Hexagonal Ti3InN2 from first principles

Ti3InN2 was modelled from Ti3GaN2 (P63/mmc) by replacing Ga by In.

We optimised the atoms and lattice with plane-wave r2SCAN in our DFT code, keeping the symmetry. For comparison we relaxed it with PBEsol (our DFT code).

Computing times, on virtual CPUs of a shared AMD EPYC server
Method | k-points | One run
r2SCAN (our DFT code) | 11×11×2 | 41 s on 1 CPU
PBEsol (our DFT code) | 11×11×2 | 18 s on 1 CPU
r2SCAN+D3(BJ) (our DFT code) | 11×11×2 | 24 s on 1 CPU
TM (VASP) | 11×11×2 | not given
HSE06 (our DFT code) | 10×10×2 | 41 s on 6 CPUs
One run is the wall time to compute the 12-atom cell from scratch, at fixed geometry with those k-points, plus any analysis of its bands, orbitals and charges, which differs between methods.

The resistivity is only the part that phonons cause in a perfect, ordered crystal, by the Boltzmann equation with harmonic phonons and no thermal expansion. In tests, half of 74 compounds measured 1.1 to 2 times r2SCAN's value, or 1.2 to 2.1 times PBEsol's, in part from their defects. A quarter measured more, carbides often several times as much, and a few about a third less than was computed. With a mean free path under about 3 nm a real metal's resistivity begins to saturate. That is left out, and may be why PBEsol puts titanium's and vanadium's about 25% high. Vanadium's is 60% high in r2SCAN, which makes its coupling too strong. The mean over directions is the inverse of the mean conductivity, and is near a polycrystal's value.

The crystal is hexagonal (P63/mmc). Its primitive cell in extended XYZ format, in Å:
12
Lattice="3.0521 0 0 -1.5261 2.6432 0 0 0 18.8474" pbc="T T T"
N 0 1.762 10.664
N 1.526 0.881 8.183
N 1.526 0.881 1.241
N 0 1.762 17.607
Ti 0 0 0
Ti 0 0 9.424
Ti 0 1.762 2.312
Ti 1.526 0.881 16.536
Ti 1.526 0.881 11.735
Ti 0 1.762 7.112
In 0 0 4.712
In 0 0 14.136

Formation energy (eV/atom): r2SCAN gives −1.452, PBEsol gives −1.449
Volume per atom (Å³): r2SCAN gives 12.67, PBEsol gives 12.41
Resistivity from phonons at 300 K (mean over directions), in μΩ cm: r2SCAN gives 83.6, PBEsol gives 63.8
Bulk modulus (GPa): PBEsol gives 180

It has no band gap in r2SCAN, and the states at the Fermi level are mainly Ti d. It has none in HSE06 either.

At 0 K, r2SCAN finds no imaginary vibration in a supercell of 600 atoms.